Computed properties of CaHfTe3 (Pnma)

This crystal was built from BaHfTe3 (Pnma; itself made from BaZrS3 by substitution) by replacing Ba by Ca.

Method
The geometry is from PBEsol (VASP, 450 eV cutoff) under symmetry constraints. Single-point runs followed with the hybrid HSE06@PBE (GPAW). Values from the machine-learned potential PET-OMat-S follow a separate relaxation.

Computing times, on virtual CPUs of a shared server
Method | k-points | One run
PBEsol (VASP) | 3×2×3 | not given
HSE06@PBE (GPAW) | 2×1×2 | 2.2 min on 6 CPUs
PET-OMat-S | n/a | under 1 s on 1 CPU
One run is the wall time to compute the 20-atom cell from scratch, at fixed geometry with those k-points, plus any analysis of its bands, orbitals and charges, which differs between methods.

Spin-orbit coupling is left out of the properties listed below, though the crystal holds Te.

Structure
The crystal is orthorhombic (Pnma). Its primitive cell in POSCAR format:
CaHfTe3
1.0
7.7795 0 0
0 10.607 0
0 0 7.1551
Te Ca Hf
12 4 4
Direct
0.9776 0.25 0.6406
0.5224 0.75 0.1406
0.4776 0.25 0.8594
0.0224 0.75 0.3594
0.178 0.9364 0.8352
0.322 0.0636 0.3352
0.678 0.5636 0.6648
0.822 0.4364 0.1648
0.822 0.0636 0.1648
0.678 0.9364 0.6648
0.322 0.4364 0.3352
0.178 0.5636 0.8352
0.1201 0.25 0.0506
0.3799 0.75 0.5506
0.6201 0.25 0.4494
0.8799 0.75 0.9494
0 0 0.5
0.5 0 0
0.5 0.5 0
0 0.5 0.5

Properties
Property | Method and value
Band gap (eV) | PBEsol gives 0.21, HSE06@PBE gives 0.84
Formation energy (eV/atom) | PBEsol gives −1.060, PET-OMat-S gives −1.060
Volume per atom (Å³) | PBEsol gives 29.52, PET-OMat-S gives 31.10
Bulk modulus (GPa) | PET-OMat-S gives 44

The PBEsol gap is so narrow that the bands may be crossed or inverted.

Stability
At 0 K, PET-OMat-S finds no imaginary vibration in a supercell of 80 atoms.